Relaxed structures: HfZr2TiO8

In HfZr2TiO8, one Zr atom in 8 (4-fold site) was replaced by Y or La. All runs used one cell of 48 atoms, in which the atoms and the lattice relaxed.

Y substituting for Zr (4-fold site) in HfZr2TiO8 (I-4), 1 in 8, spin-polarized, relaxed in PBEsol (VASP):
{"group": "I-4", "cell": {"a": 7.122, "c": 20.729}, "sites": [["Hf", "4e", 0, 0, 0.2506], ["Hf", "4f", 0, 0.5, 0.0002], ["O", "8g", 0.0278, 0.7515, 0.8256], ["O", "8g", 0.028, 0.7485, 0.3281], ["O", "8g", 0.0296, 0.2541, 0.0785], ["O", "8g", 0.0304, 0.2295, 0.5795], ["O", "8g", 0.0369, 0.2679, 0.9471], ["O", "8g", 0.0401, 0.7512, 0.7023], ["O", "8g", 0.0416, 0.7523, 0.2034], ["O", "8g", 0.05, 0.2548, 0.4547], ["Ti", "8g", 0.2472, 0.7503, 0.8742], ["Y", "2a", 0, 0, 0], ["Zr", "2b", 0, 0, 0.5], ["Zr", "2c", 0, 0.5, 0.25], ["Zr", "2d", 0, 0.5, 0.75], ["Zr", "8g", 0.2492, 0.2493, 0.3748]]}

La substituting for Zr (4-fold site) in HfZr2TiO8 (I-4), 1 in 8, spin-polarized, relaxed in PBEsol (VASP):
{"group": "I-4", "cell": {"a": 7.151, "c": 20.841}, "sites": [["Hf", "4e", 0, 0, 0.2504], ["Hf", "4f", 0, 0.5, 0.0023], ["La", "2a", 0, 0, 0], ["O", "8g", 0.0263, 0.7479, 0.3277], ["O", "8g", 0.0264, 0.753, 0.8243], ["O", "8g", 0.033, 0.2612, 0.0802], ["O", "8g", 0.0337, 0.2157, 0.5814], ["O", "8g", 0.0368, 0.7507, 0.7021], ["O", "8g", 0.0369, 0.2813, 0.9437], ["O", "8g", 0.0421, 0.7522, 0.204], ["O", "8g", 0.061, 0.255, 0.4565], ["Ti", "8g", 0.2471, 0.7477, 0.8723], ["Zr", "2b", 0, 0, 0.5], ["Zr", "2c", 0, 0.5, 0.25], ["Zr", "2d", 0, 0.5, 0.75], ["Zr", "8g", 0.2471, 0.2472, 0.3736]]}
